Relaxed structures: LiO

A uniaxial stress strained LiO along [1-100]. Positive strain is tensile. The atoms and the rest of the lattice relaxed, so that the only stress is the imposed one.

LiO (P63/mmc), -1.5% uniaxial strain along [1-100], relaxed in HSE06 (VASP):
{"group": "Cmcm", "cell": {"a": 3.137, "b": 5.322, "c": 7.616}, "sites": [["Li", "4a", 0, 0, 0], ["Li", "4c", 0, 0.3347, 0.75], ["O", "8f", 0, 0.33, 0.1512]]}

LiO (P63/mmc), -1.5% uniaxial strain along [1-100], relaxed in PBEsol (VASP):
{"group": "Cmcm", "cell": {"a": 3.142, "b": 5.332, "c": 7.566}, "sites": [["Li", "4a", 0, 0, 0], ["Li", "4c", 0, 0.3331, 0.75], ["O", "8f", 0, 0.3316, 0.1488]]}

LiO (P63/mmc), -1.5% uniaxial strain along [1-100], relaxed in r2SCAN (VASP):
{"group": "Cmcm", "cell": {"a": 3.122, "b": 5.297, "c": 7.593}, "sites": [["Li", "4a", 0, 0, 0], ["Li", "4c", 0, 0.3376, 0.75], ["O", "8f", 0, 0.3282, 0.1488]]}

LiO (P63/mmc), -0.75% uniaxial strain along [1-100], relaxed in HSE06 (VASP):
{"group": "Cmcm", "cell": {"a": 3.127, "b": 5.363, "c": 7.615}, "sites": [["Li", "4a", 0, 0, 0], ["Li", "4c", 0, 0.3337, 0.75], ["O", "8f", 0, 0.3321, 0.1512]]}

LiO (P63/mmc), -0.75% uniaxial strain along [1-100], relaxed in PBEsol (VASP):
{"group": "Cmcm", "cell": {"a": 3.133, "b": 5.372, "c": 7.562}, "sites": [["Li", "4a", 0, 0, 0], ["Li", "4c", 0, 0.3333, 0.75], ["O", "8f", 0, 0.3324, 0.1488]]}

LiO (P63/mmc), -0.75% uniaxial strain along [1-100], relaxed in r2SCAN (VASP):
{"group": "Cmcm", "cell": {"a": 3.112, "b": 5.338, "c": 7.584}, "sites": [["Li", "4a", 0, 0, 0], ["Li", "4c", 0, 0.3328, 0.75], ["O", "8f", 0, 0.3328, 0.1486]]}

LiO (P63/mmc), +0.75% uniaxial strain along [1-100], relaxed in HSE06 (VASP):
{"group": "Cmcm", "cell": {"a": 3.111, "b": 5.444, "c": 7.609}, "sites": [["Li", "4a", 0, 0, 0], ["Li", "4c", 0, 0.3326, 0.25], ["O", "8f", 0, 0.335, 0.6511]]}

LiO (P63/mmc), +0.75% uniaxial strain along [1-100], relaxed in PBEsol (VASP):
{"group": "Cmcm", "cell": {"a": 3.117, "b": 5.454, "c": 7.556}, "sites": [["Li", "4a", 0, 0, 0], ["Li", "4c", 0, 0.3331, 0.25], ["O", "8f", 0, 0.3345, 0.6487]]}

LiO (P63/mmc), +0.75% uniaxial strain along [1-100], relaxed in r2SCAN (VASP):
{"group": "Cmcm", "cell": {"a": 3.097, "b": 5.418, "c": 7.58}, "sites": [["Li", "4a", 0, 0, 0], ["Li", "4c", 0, 0.3332, 0.25], ["O", "8f", 0, 0.3343, 0.6486]]}

LiO (P63/mmc), +1.5% uniaxial strain along [1-100], relaxed in HSE06 (VASP):
{"group": "Cmcm", "cell": {"a": 3.103, "b": 5.484, "c": 7.607}, "sites": [["Li", "4a", 0, 0, 0], ["Li", "4c", 0, 0.3324, 0.25], ["O", "8f", 0, 0.3362, 0.6511]]}

LiO (P63/mmc), +1.5% uniaxial strain along [1-100], relaxed in PBEsol (VASP):
{"group": "Cmcm", "cell": {"a": 3.11, "b": 5.494, "c": 7.553}, "sites": [["Li", "4a", 0, 0, 0], ["Li", "4c", 0, 0.3327, 0.25], ["O", "8f", 0, 0.3357, 0.6486]]}

LiO (P63/mmc), +1.5% uniaxial strain along [1-100], relaxed in r2SCAN (VASP):
{"group": "Cmcm", "cell": {"a": 3.09, "b": 5.459, "c": 7.578}, "sites": [["Li", "4a", 0, 0, 0], ["Li", "4c", 0, 0.333, 0.25], ["O", "8f", 0, 0.3351, 0.6486]]}

LiO (P63/mmc), +1.5% uniaxial strain along [1-100], other dimensions held, relaxed in HSE06 (VASP):
{"group": "Cmcm", "cell": {"a": 3.12, "b": 5.484, "c": 7.611}, "sites": [["Li", "4a", 0, 0, 0], ["Li", "4c", 0, 0.3326, 0.25], ["O", "8f", 0, 0.3356, 0.6511]]}

LiO (P63/mmc), +1.5% uniaxial strain along [1-100], other dimensions held, relaxed in PBEsol (VASP):
{"group": "Cmcm", "cell": {"a": 3.125, "b": 5.494, "c": 7.558}, "sites": [["Li", "4a", 0, 0, 0], ["Li", "4c", 0, 0.3328, 0.25], ["O", "8f", 0, 0.3352, 0.6487]]}

LiO (P63/mmc), +1.5% uniaxial strain along [1-100], other dimensions held, relaxed in r2SCAN (VASP):
{"group": "Cmcm", "cell": {"a": 3.105, "b": 5.459, "c": 7.58}, "sites": [["Li", "4a", 0, 0, 0], ["Li", "4c", 0, 0.333, 0.25], ["O", "8f", 0, 0.3347, 0.6486]]}
